Relaxed structures: InGa4As4Sb

Films of InGa4As4Sb with (11-20) faces were cut to different thicknesses. Each has the bulk's composition, and bare surfaces. Indices refer to the conventional cell of the ordered crystal (R3m). The in-plane lattice was held at the bulk's, and all atoms relaxed.

The (11-20) surface of InGa4As4Sb (R3m), 4.1 Å film, relaxed in PBEsol (VASP):
20
Lattice="17.0516 0 0 -1.0015 7.0872 0 0 0 15.0664" pbc="T T F"
As 11.294 0.172 6.105
Sb 14.195 3.108 6.063
As 7.071 4.294 6.331
As 4.139 1.601 6.357
As 0.188 5.962 6.36
Ga 13.374 0.854 7.171
Ga 16.466 3.81 7.22
Ga 6.297 2.193 7.307
In 9.395 5.089 7.268
Ga 2.345 6.582 7.292
Ga 16.967 0.266 7.847
In 9.895 1.545 7.798
Ga 2.845 3.038 7.774
Ga 5.796 5.737 7.76
Ga 12.874 4.398 7.895
As 7.572 0.751 8.735
As 0.688 2.419 8.706
As 3.638 5.144 8.709
As 10.793 3.715 8.962
Sb 13.695 6.651 9.004

The (11-20) surface of InGa4As4Sb (R3m), 6.2 Å film, relaxed in PBEsol (VASP):
30
Lattice="17.0516 0 0 -1.0015 7.0872 0 0 0 17.1328" pbc="T T F"
As 11.045 0.436 6.136
Sb 14.091 3.277 6.104
As 6.817 4.541 6.343
As 0.085 6.054 6.343
As 3.961 1.767 6.354
Ga 13.345 0.851 6.782
In 9.343 5.096 6.804
Ga -0.495 3.748 6.93
Ga 6.262 2.25 6.981
Ga 2.374 6.565 6.977
As 7.535 0.844 8.566
In 10.195 1.195 8.566
As 0.723 2.345 8.566
Ga 3.193 2.672 8.566
As 10.781 3.764 8.566
Ga 13.261 3.975 8.566
As 3.625 5.154 8.566
Ga 6.098 5.442 8.566
Sb 13.73 6.587 8.566
Ga -0.665 6.934 8.566
Ga 6.262 2.25 10.152
Ga -0.495 3.748 10.203
Ga 2.374 6.565 10.155
In 9.343 5.096 10.329
Ga 13.345 0.851 10.351
As 3.961 1.767 10.779
As 6.817 4.541 10.79
As 0.085 6.054 10.79
As 11.045 0.436 10.997
Sb 14.091 3.277 11.029

The (11-20) surface of InGa4As4Sb (R3m), 8.3 Å film, relaxed in PBEsol (VASP):
40
Lattice="17.0516 0 0 -1.0015 7.0872 0 0 0 19.1992" pbc="T T F"
As 11.064 0.412 6.02
Sb 14.113 3.276 5.983
As 3.971 1.747 6.39
As 6.782 4.534 6.368
As 0.097 6.061 6.39
Ga 13.308 0.92 6.815
In 9.275 5.163 6.907
Ga 16.487 3.795 7.044
Ga 6.228 2.277 7.126
Ga 2.349 6.591 7.137
In 10.142 1.282 8.35
Ga 13.138 4.102 8.322
Ga 3.111 2.74 8.486
Ga 6.04 5.517 8.507
Ga -0.769 7.034 8.491
As 7.522 0.884 8.64
As 0.662 2.409 8.636
As 10.709 3.821 8.607
Sb 13.654 6.666 8.617
As 3.591 5.187 8.674
As 4.092 1.643 10.525
As 11.21 0.277 10.592
Sb 14.155 3.122 10.582
As 7.021 4.427 10.559
As 0.161 5.952 10.563
Ga 6.541 1.973 10.692
Ga -0.268 3.49 10.708
Ga 2.61 6.284 10.714
In 9.641 4.825 10.849
Ga 13.639 0.558 10.878
Ga 2.849 3.047 12.062
Ga 5.727 5.82 12.073
Ga 16.988 0.251 12.155
In 9.776 1.62 12.293
Ga 12.808 4.464 12.384
As 7.283 0.99 12.831
As 0.598 2.517 12.809
As 3.47 5.29 12.809
As 10.563 3.956 13.179
Sb 13.612 6.82 13.216
